Relaxed structures: MgZnCl4

Biaxial strain was applied to MgZnCl4 in the (100) plane. Positive strain is tensile. Indices refer to the conventional cell of the ordered crystal (C2/m). On the hexagonal axes of the simpler crystal in which Mg and Zn aren't told apart, (100) is of the type {0001}. The atoms and the rest of the lattice relaxed, so that the only stress is the imposed one.

MgZnCl4 (C2/m), +1.2% biaxial strain in the (100) plane, relaxed in PBE+D3(BJ) (VASP):
{"group": "C2/m", "cell": {"a": 11.783, "b": 3.627, "c": 6.273, "beta": 100.2}, "sites": [["Cl", "4i", 0.1171, 0, 0.3756], ["Cl", "4i", 0.1177, 0.5, 0.8704], ["Mg", "2a", 0, 0, 0], ["Zn", "2d", 0, 0.5, 0.5]]}

MgZnCl4 (C2/m), +2.4% biaxial strain in the (100) plane, relaxed in PBE+D3(BJ) (VASP):
{"group": "C2/m", "cell": {"a": 11.695, "b": 3.67, "c": 6.348, "beta": 100.42}, "sites": [["Cl", "4i", 0.1166, 0, 0.3756], ["Cl", "4i", 0.1171, 0.5, 0.87], ["Mg", "2a", 0, 0, 0], ["Zn", "2d", 0, 0.5, 0.5]]}

MgZnCl4 (C2/m), +3.6% biaxial strain in the (100) plane, relaxed in PBE+D3(BJ) (VASP):
{"group": "C2/m", "cell": {"a": 11.602, "b": 3.713, "c": 6.422, "beta": 100.64}, "sites": [["Cl", "4i", 0.1162, 0, 0.3757], ["Cl", "4i", 0.1167, 0.5, 0.8695], ["Mg", "2a", 0, 0, 0], ["Zn", "2d", 0, 0.5, 0.5]]}

MgZnCl4 (C2/m), +3.6% biaxial strain in the (100) plane, other dimensions held, relaxed in PBE+D3(BJ) (VASP):
{"group": "C2/m", "cell": {"a": 11.881, "b": 3.713, "c": 6.422, "beta": 100.37}, "sites": [["Cl", "4i", 0.1138, 0, 0.3749], ["Cl", "4i", 0.1143, 0.5, 0.8686], ["Mg", "2a", 0, 0, 0], ["Zn", "2d", 0, 0.5, 0.5]]}
